Relaxed structures: Nb6Co7

A uniaxial stress strained Nb6Co7 along [0001]. Positive strain is tensile. The atoms and the rest of the lattice relaxed, so that the only stress is the imposed one.

Nb6Co7 (R-3m), spin-polarized, relaxed in PBEsol (VASP):
{"group": "R-3m", "cell": {"a": 4.808, "c": 25.677}, "sites": [["Co", "3a", 0, 0, 0], ["Co", "18h", 0.0025, 0.5012, 0.5909], ["Nb", "6c", 0, 0, 0.1653], ["Nb", "6c", 0, 0, 0.3441], ["Nb", "6c", 0, 0, 0.4491]]}

Nb6Co7 (R-3m), -2% uniaxial strain along [0001], spin-polarized, relaxed in PBEsol (VASP):
{"group": "R-3m", "cell": {"a": 4.837, "c": 25.164}, "sites": [["Co", "3a", 0, 0, 0], ["Co", "18h", 0.0025, 0.5013, 0.5907], ["Nb", "6c", 0, 0, 0.1658], ["Nb", "6c", 0, 0, 0.3439], ["Nb", "6c", 0, 0, 0.4493]]}

Nb6Co7 (R-3m), -1% uniaxial strain along [0001], spin-polarized, relaxed in PBEsol (VASP):
{"group": "R-3m", "cell": {"a": 4.822, "c": 25.42}, "sites": [["Co", "3a", 0, 0, 0], ["Co", "18h", 0.0025, 0.5013, 0.5908], ["Nb", "6c", 0, 0, 0.1656], ["Nb", "6c", 0, 0, 0.344], ["Nb", "6c", 0, 0, 0.4492]]}

Nb6Co7 (R-3m), +1% uniaxial strain along [0001], spin-polarized, relaxed in PBEsol (VASP):
{"group": "R-3m", "cell": {"a": 4.794, "c": 25.934}, "sites": [["Co", "3a", 0, 0, 0], ["Co", "18h", 0.0024, 0.5012, 0.591], ["Nb", "6c", 0, 0, 0.165], ["Nb", "6c", 0, 0, 0.3442], ["Nb", "6c", 0, 0, 0.449]]}

Nb6Co7 (R-3m), +2% uniaxial strain along [0001], spin-polarized, relaxed in PBEsol (VASP):
{"group": "R-3m", "cell": {"a": 4.781, "c": 26.191}, "sites": [["Co", "3a", 0, 0, 0], ["Co", "18h", 0.0023, 0.5012, 0.5912], ["Nb", "6c", 0, 0, 0.1648], ["Nb", "6c", 0, 0, 0.3444], ["Nb", "6c", 0, 0, 0.4489]]}

Nb6Co7 (R-3m), +2% uniaxial strain along [0001], other dimensions held, spin-polarized, relaxed in PBEsol (VASP):
{"group": "R-3m", "cell": {"a": 4.808, "c": 26.191}, "sites": [["Co", "3a", 0, 0, 0], ["Co", "18h", 0.0027, 0.5013, 0.5911], ["Nb", "6c", 0, 0, 0.1648], ["Nb", "6c", 0, 0, 0.3439], ["Nb", "6c", 0, 0, 0.4488]]}
